HfMoV2O8 (C222)

This crystal was modelled from TiVO4 (I-4m2; itself made from TiO2 by substitution) by replacing Ti by Mo, then making a 1 + 1 superlattice of Mo and Hf (110) planes.

VASP relaxed the cell in PBEsol, with PBE PAW potentials (O, V_sv, Mo_sv, Hf_pv), a 520 eV cutoff, Gaussian smearing of 0.1 eV. That geometry also served for PBE+U (GPAW; U = 3.25 eV on V 3d).

Computing times, on virtual CPUs of a shared server
Method | k-points | One run
PBEsol (VASP) | 6×6×6 | not given
PBE+U (GPAW) | 6×6×6 | 8.9 min on 8 CPUs
r2SCAN (VASP) | 6×6×6 | not given
One run is the wall time to compute the 12-atom cell from scratch, at fixed geometry with those k-points, plus any analysis of its bands, orbitals and charges, which differs between methods.

A machine-learned potential finds that this structure, once disturbed, distorts and gains at least 16 meV per atom. PBEsol often misses the gap of magnetic compounds like this one. The density of states is a broadened average over interpolated bands, and can be 20% or more from the value at the Fermi level itself. The spins were started parallel, and another order may lie lower.

Property | Method and value
Formation energy (eV/atom) | PBEsol gives −2.534
Spin moment per atom (μB) | PBEsol gives 0.32, PBE+U gives 0.33
Volume per atom (Å³) | PBEsol gives 11.97
Density of states within 0.4 eV of E_F (states/eV per atom) | PBEsol gives 0.54, PBE+U gives 0.15

It has no band gap in PBEsol, and the states at the Fermi level are mainly V d. Local-orbital PBE in the program CP2K has no result, as it didn't converge within the allowed steps.

At 0 K, the machine-learned potential PET-OMat-S finds it unstable, with imaginary vibration at the zone centre (down to 1130i cm⁻¹).

The crystal is orthorhombic (C222). Its primitive cell in extended XYZ format, in Å:
12
Lattice="0 0 -5.4518 2.663 -4.7679 0 -5.5425 0.0321 0" pbc="T T T"
O -3.176 -3.303 -4.049
O -4.478 -0.971 -1.403
O -1.832 -1.023 0
O -0.389 -3.345 -2.726
O 0.296 -1.433 -4.049
O 1.598 -3.764 -1.403
O -1.048 -3.713 0
O -2.49 -1.391 -2.726
Hf 0 0 0
Mo 1.331 -2.384 -2.726
V -1.44 -2.368 -4.142
V -2.771 0.016 -1.31